Relaxed structures: HfTi2VO8

A uniaxial stress strained HfTi2VO8 along [001]. Positive strain is tensile. Indices refer to the conventional cell of the ordered crystal (Pmmm). The atoms and the rest of the lattice relaxed, so that the only stress is the imposed one.

HfTi2VO8 (Pmmm), spin-polarized, unstable to distortion according to a learned potential, relaxed in PBEsol (VASP):
{"group": "Pmmm", "cell": {"a": 3.012, "b": 6.53, "c": 6.544}, "sites": [["Hf", "1a", 0, 0, 0], ["O", "2o", 0.5, 0.2057, 0], ["O", "2p", 0.5, 0.3024, 0.5], ["O", "2q", 0, 0, 0.3167], ["O", "2r", 0, 0.5, 0.1957], ["Ti", "1f", 0.5, 0.5, 0], ["Ti", "1g", 0, 0.5, 0.5], ["V", "1d", 0.5, 0, 0.5]]}

HfTi2VO8 (Pmmm), -1% uniaxial strain along [001], spin-polarized, relaxed in PBEsol (VASP):
{"group": "Pmmm", "cell": {"a": 3.023, "b": 6.479, "c": 6.522}, "sites": [["Hf", "1a", 0, 0, 0], ["O", "2m", 0, 0.3171, 0], ["O", "2n", 0, 0.1958, 0.5], ["O", "2s", 0.5, 0, 0.2058], ["O", "2t", 0.5, 0.5, 0.3021], ["Ti", "1d", 0.5, 0, 0.5], ["Ti", "1g", 0, 0.5, 0.5], ["V", "1f", 0.5, 0.5, 0]]}

HfTi2VO8 (Pmmm), -2% uniaxial strain along [001], spin-polarized, relaxed in PBEsol (VASP):
{"group": "Pmmm", "cell": {"a": 3.036, "b": 6.413, "c": 6.514}, "sites": [["Hf", "1a", 0, 0, 0], ["O", "2m", 0, 0.3176, 0], ["O", "2n", 0, 0.1958, 0.5], ["O", "2s", 0.5, 0, 0.2058], ["O", "2t", 0.5, 0.5, 0.3018], ["Ti", "1d", 0.5, 0, 0.5], ["Ti", "1g", 0, 0.5, 0.5], ["V", "1f", 0.5, 0.5, 0]]}

HfTi2VO8 (Pmmm), -3% uniaxial strain along [001], spin-polarized, relaxed in PBEsol (VASP):
{"group": "Pmmm", "cell": {"a": 3.049, "b": 6.348, "c": 6.506}, "sites": [["Hf", "1a", 0, 0, 0], ["O", "2m", 0, 0.3181, 0], ["O", "2n", 0, 0.1956, 0.5], ["O", "2s", 0.5, 0, 0.2059], ["O", "2t", 0.5, 0.5, 0.3016], ["Ti", "1d", 0.5, 0, 0.5], ["Ti", "1g", 0, 0.5, 0.5], ["V", "1f", 0.5, 0.5, 0]]}

HfTi2VO8 (Pmmm), -3% uniaxial strain along [001], other dimensions held, spin-polarized, relaxed in PBEsol (VASP):
{"group": "Pmmm", "cell": {"a": 3.012, "b": 6.348, "c": 6.53}, "sites": [["Hf", "1a", 0, 0, 0], ["O", "2m", 0, 0.3177, 0], ["O", "2n", 0, 0.1959, 0.5], ["O", "2s", 0.5, 0, 0.2065], ["O", "2t", 0.5, 0.5, 0.3014], ["Ti", "1d", 0.5, 0, 0.5], ["Ti", "1g", 0, 0.5, 0.5], ["V", "1f", 0.5, 0.5, 0]]}
